Relaxed structures: MnFe2Co

A uniaxial stress strained MnFe2Co along [100]. Positive strain is tensile. Indices refer to the conventional cell of the ordered crystal (C2/m). The atoms and the rest of the lattice relaxed, so that the only stress is the imposed one.

MnFe2Co (C2/m), -1.2% uniaxial strain along [100], spin-polarized, relaxed in PBE (VASP):
{"group": "C2/m", "cell": {"a": 8.422, "b": 4.014, "c": 5.687, "beta": 109.29}, "sites": [["Co", "4i", 0.0004, 0.5, 0.2503], ["Fe", "2a", 0, 0, 0], ["Fe", "2c", 0, 0, 0.5], ["Fe", "4i", 0.2494, 0.5, 0.624], ["Mn", "4i", 0.2498, 0.5, 0.1223]]}

MnFe2Co (C2/m), -2.4% uniaxial strain along [100], spin-polarized, relaxed in PBE (VASP):
{"group": "C2/m", "cell": {"a": 8.32, "b": 4.016, "c": 5.722, "beta": 109.27}, "sites": [["Co", "4i", 0.0003, 0.5, 0.2504], ["Fe", "2a", 0, 0, 0], ["Fe", "2c", 0, 0, 0.5], ["Fe", "4i", 0.2496, 0.5, 0.6241], ["Mn", "4i", 0.2498, 0.5, 0.1226]]}

MnFe2Co (C2/m), -3.6% uniaxial strain along [100], spin-polarized, relaxed in PBE (VASP):
{"group": "C2/m", "cell": {"a": 8.218, "b": 4.019, "c": 5.76, "beta": 109.3}, "sites": [["Co", "4i", 0.0002, 0.5, 0.2505], ["Fe", "2a", 0, 0, 0], ["Fe", "2c", 0, 0, 0.5], ["Fe", "4i", 0.2497, 0.5, 0.6242], ["Mn", "4i", 0.2497, 0.5, 0.1228]]}

MnFe2Co (C2/m), -3.6% uniaxial strain along [100], other dimensions held, spin-polarized, relaxed in PBE (VASP):
{"group": "C2/m", "cell": {"a": 8.218, "b": 4.011, "c": 5.637, "beta": 108.74}, "sites": [["Co", "4i", 0.0003, 0.5, 0.2504], ["Fe", "2a", 0, 0, 0], ["Fe", "2c", 0, 0, 0.5], ["Fe", "4i", 0.25, 0.5, 0.6244], ["Mn", "4i", 0.25, 0, 0.8773]]}
